Ca2Zn2PS2Cl (Imm2)

This crystal was derived from Ca4AsS2Cl (I4/mmm) by replacing As by P, then replacing 50% of the Ca by Zn in an ordered pattern.

How was it computed?
VASP relaxed the cell in r2SCAN, with PBE PAW potentials (P, S, Cl, Ca_sv, Zn), a 450 eV cutoff, Gaussian smearing of 0.1 eV. That geometry also served for the hybrid HSE06 (VASP). A copy was also relaxed with PBEsol (VASP) and the machine-learned potential SevenNet-0.

Computing times, on virtual CPUs of a shared Intel Xeon server
Method | k-points | One run
r2SCAN (VASP) | 9×9×9 | not given
r2SCAN (GPAW) | 9×9×9 | 17 min on 8 CPUs
PBEsol (VASP) | 9×9×9 | not given
OFR2 (VASP) | 9×9×9 | not given
HSE06 (VASP) | 5×5×5 | not given
SevenNet-0 | n/a | under 1 s on 1 CPU
One run is the wall time to compute the 8-atom cell from scratch, at fixed geometry with those k-points, plus any analysis of its bands, orbitals and charges, which differs between methods.

A machine-learned potential finds that this structure, once disturbed, distorts and gains at least 126 meV per atom. The formation energy's elemental references include orthorhombic P and the S8 molecule.

Where are the atoms?
The crystal is orthorhombic (Imm2). Its primitive cell in extended XYZ format, in Å:
8
Lattice="-2.8494 2.5967 5.8402 2.8494 -2.5967 5.8402 2.8494 2.5967 -5.8402" pbc="T T T"
S 0 2.597 2.814
S 2.849 0 2.778
Cl 0 0 5.561
Zn 0 2.597 0.441
Zn 0 0 9.234
Ca 0 2.597 5.828
Ca 0 0 2.702
P 0 0 11.525

What does the calculation predict?
Method | Band gap (eV) | Formation energy (eV/atom) | Volume per atom (Å³)
r2SCAN | 1.00 | −1.315 | 21.61
HSE06 | 1.58 | n/a | n/a
PBEsol | 0.63 | −1.133 | 20.79
SevenNet-0 | n/a | −1.161 | 22.64

In r2SCAN the gap is direct; the valence edge is mainly P p.

What is known of its stability?
At 0 K, SevenNet-0 finds it unstable, with imaginary vibration at the zone centre (down to 131i cm⁻¹).